Relaxed structures: Al2O3

In Al2O3, one Al atom in 16 was replaced by Ge, Sn or Hg. All runs used one cell of 40 atoms, in which the atoms and the lattice relaxed.

Al2O3 (Pbcn), relaxed in HSE06 (our DFT code):
{"group": "Pbcn", "cell": {"a": 7.005, "b": 4.79, "c": 4.93}, "sites": [["Al", "8d", 0.1093, 0.2479, 0.0311], ["O", "4c", 0, 0.0496, 0.75], ["O", "8d", 0.154, 0.3929, 0.398]]}

Al2O3 (Pbcn), relaxed in BEEF-vdW (VASP):
{"group": "Pbcn", "cell": {"a": 7.102, "b": 4.849, "c": 4.988}, "sites": [["Al", "8d", 0.1097, 0.2477, 0.0304], ["O", "4c", 0, 0.0495, 0.75], ["O", "8d", 0.1542, 0.3933, 0.3981]]}

Al2O3 (Pbcn), relaxed in r2SCAN+D3(BJ) (our DFT code):
{"group": "Pbcn", "cell": {"a": 6.997, "b": 4.784, "c": 4.924}, "sites": [["Al", "8d", 0.1094, 0.2478, 0.0313], ["O", "4c", 0, 0.0501, 0.75], ["O", "8d", 0.1541, 0.3929, 0.3979]]}
